Cu4ZnSn (F-43m)

The starting structure is a calculated one from the Alexandria database (agm002208165).

Our DFT code relaxed the cell in r2SCAN, with our DFT code's soft PAW datasets, plane waves to 500 eV, Gaussian smearing of 0.1 eV. A copy was also relaxed with PBEsol (our DFT code).

Computing times, on virtual CPUs of a shared Intel Xeon server
Method | k-points | One run
r2SCAN (our DFT code) | 9×9×9 | 1.9 min on 1 CPU
PBEsol (our DFT code) | 9×9×9 | 88 s on 1 CPU
MN15-L (VASP) | 9×9×9 | not given
SCAN (VASP) | 9×9×9 | not given
HSE06 (our DFT code) | 7×7×7 | 2.6 min on 4 CPUs
One run is the wall time to compute the 6-atom cell from scratch, at fixed geometry with those k-points, plus any analysis of its bands, orbitals and charges, which differs between methods.

The plasma energy is the unscreened one, from the bands' slopes on the Fermi surface, which was sampled on a fine grid of its own, and not on the k-mesh. It is not the plasmon's energy, which is shifted by transitions between bands. Among metals that have been measured, Drude fits to optical data mostly come within 10% of such values for simple and noble metals. They are up to about 40% lower for transition metals and their compounds, and lower still for strongly correlated ones. The product ρλ of resistivity and mean free path follows from the Fermi surface alone, which was sampled on a fine grid of its own, and not on the k-mesh. It assumes one mean free path λ for all electrons, and gives neither ρ nor λ by itself. The smaller it is, the less resistivity a thin film's or wire's surfaces add. As a guide to real films it is rough: among metals that have been measured, fits to resistivity against thickness match it for some, and are larger for most, at times tenfold.

data_Cu4ZnSn
_symmetry_space_group_name_H-M 'F-43m'
_symmetry_Int_Tables_number 216
_cell_length_a 6.911
_cell_length_b 6.911
_cell_length_c 6.911
_cell_angle_alpha 90
_cell_angle_beta 90
_cell_angle_gamma 90
loop_
_atom_site_label
_atom_site_fract_x
_atom_site_fract_y
_atom_site_fract_z
Cu1 0.1255 0.1255 0.1255
Zn1 0 0 0.5
Sn1 0.25 0.25 0.75

Formation energy (eV/atom): r2SCAN gives 0.031, PBEsol gives −0.003
Volume per atom (Å³): r2SCAN gives 13.76, PBEsol gives 13.61
Drude plasma energy (mean over directions), in eV: r2SCAN gives 5.79, PBEsol gives 5.78
Resistivity times mean free path, ρλ (mean over directions), in 10⁻¹⁶ Ω m²: r2SCAN gives 14.7, PBEsol gives 14.1

It has no band gap in r2SCAN. It has none in HSE06 either.

At 0 K, PBEsol finds an imaginary vibration in a supercell of 162 atoms, which may only come from too few k-points. In r2SCAN it is unstable against its elements.